Relaxed structures: MoRu

In MoRu, every Mo atom was replaced by Nb or Ta. Each began in the structure of MoRu, and the atoms and the lattice relaxed within its symmetry.

MoRu (Pmmn), relaxed in PBEsol (VASP):
{"group": "Pmmn", "origin": 2, "cell": {"a": 2.695, "b": 4.436, "c": 4.817}, "sites": [["Mo", "2b", 0.25, 0.75, 0.8923], ["Ru", "2a", 0.25, 0.25, 0.5935]]}

MoRu (Pmmn), relaxed in TM (VASP):
{"group": "Pmmn", "origin": 2, "cell": {"a": 2.706, "b": 4.462, "c": 4.842}, "sites": [["Mo", "2b", 0.25, 0.75, 0.8916], ["Ru", "2a", 0.25, 0.25, 0.5945]]}

MoRu (Pmmn), relaxed in r2SCAN (GPAW):
{"group": "Pmmn", "origin": 2, "cell": {"a": 2.708, "b": 4.458, "c": 4.865}, "sites": [["Mo", "2b", 0.25, 0.75, 0.8865], ["Ru", "2a", 0.25, 0.25, 0.5987]]}

NbRu (Pmmn), unstable to distortion according to a learned potential, relaxed in PBEsol (VASP):
{"group": "Pmmn", "origin": 2, "cell": {"a": 2.824, "b": 4.601, "c": 4.794}, "sites": [["Nb", "2b", 0.25, 0.75, 0.8783], ["Ru", "2a", 0.25, 0.25, 0.6073]]}

NbRu (Pmmn), unstable to distortion according to a learned potential, relaxed in TM (VASP):
{"group": "Pmmn", "origin": 2, "cell": {"a": 2.853, "b": 4.643, "c": 4.782}, "sites": [["Nb", "2b", 0.25, 0.75, 0.8801], ["Ru", "2a", 0.25, 0.25, 0.6065]]}

TaRu (Pmmn), held on the lattice of MoRu, relaxed in PBEsol (VASP):
{"group": "Pmmn", "origin": 2, "cell": {"a": 2.695, "b": 4.435, "c": 4.817}, "sites": [["Ru", "2a", 0.25, 0.25, 0.606], ["Ta", "2b", 0.25, 0.75, 0.8807]]}

TaRu (Pmmn), held on the lattice of MoRu, relaxed in TM (VASP):
{"group": "Pmmn", "origin": 2, "cell": {"a": 2.706, "b": 4.462, "c": 4.842}, "sites": [["Ru", "2a", 0.25, 0.25, 0.6072], ["Ta", "2b", 0.25, 0.75, 0.8806]]}

TaRu (Pmmn), held on the lattice of MoRu, relaxed in r2SCAN (GPAW):
{"group": "Pmmn", "origin": 2, "cell": {"a": 2.708, "b": 4.457, "c": 4.865}, "sites": [["Ru", "2a", 0.25, 0.25, 0.6144], ["Ta", "2b", 0.25, 0.75, 0.874]]}
